Computed properties of Sc4PdAg (Cmmm)

Sc4PdAg was modelled from Zr4PdAg (Cmmm) by replacing Zr by Sc.

Method
r2SCAN: meta-GGA DFT, gave the structure
HSE06: hybrid DFT, relaxed for itself
PBEsol: plane-wave DFT, relaxed for itself
HISS+SOC: hybrid DFT, relaxed for itself

Computing times, on virtual CPUs of a shared AMD EPYC server
Method | k-points | One run
r2SCAN | 9×9×8 | 70 s on 1 CPU
PBEsol | 9×9×8 | 52 s on 1 CPU
r2SCAN+SOC | 9×9×8 | 86 s on 2 CPUs
HSE06 | 7×7×7 | 50 s on 6 CPUs
HISS+SOC | 7×7×7 | 3.7 min on 16 CPUs
One run is the wall time to compute the 6-atom cell from scratch, at fixed geometry with those k-points, plus any analysis of its bands, orbitals and charges, which differs between methods.

HSE06 tends to make a metal's bands too wide and its moments too large, so a GGA is often nearer to measurement. HISS+SOC tends to make a metal's bands too wide and its moments too large, so a GGA is often nearer to measurement. HISS is a doubly range-separated hybrid on PBE, with exact exchange only at middle range. The density of states is a broadened average over interpolated bands, and can be 20% or more from the value at the Fermi level itself.

Structure
{"space_group": "Cmmm (No. 65)", "abc_angstrom": [4.655, 11.722, 4.677], "angles": [90, 90, 90], "sites": [["Sc", "4i", 0, 0.3558, 0], ["Sc", "4j", 0, 0.1459, 0.5], ["Pd", "2a", 0, 0, 0], ["Ag", "2c", 0, 0.5, 0.5]]}

Properties
Property | Method and value
Formation energy (eV/atom) | r2SCAN gives −0.349, HSE06 gives −0.392, PBEsol gives −0.336
Volume per atom (Å³) | r2SCAN gives 21.27, HSE06 gives 21.57, PBEsol gives 20.43, HISS+SOC gives 21.62
Bulk modulus (GPa) | PBEsol gives 74
Density of states at E_F (states/eV per atom) | r2SCAN gives 1.50, HSE06 gives 0.78, PBEsol gives 1.73, HISS+SOC gives 0.64
Shear modulus (GPa) | PBEsol gives 25
Debye temperature from elasticity (K) | PBEsol gives 266
Highest phonon at Γ (cm⁻¹) | r2SCAN gives 226, HSE06 gives 235, PBEsol gives 219

It has no band gap in r2SCAN, and the states at the Fermi level are mainly Sc d. It has none in HSE06 or HISS+SOC either. The machine-learned potential MACE-MPA-0 disagrees on the bulk modulus, giving 52 GPa.

Stability
At 0 K, r2SCAN finds no imaginary vibration at the zone centre.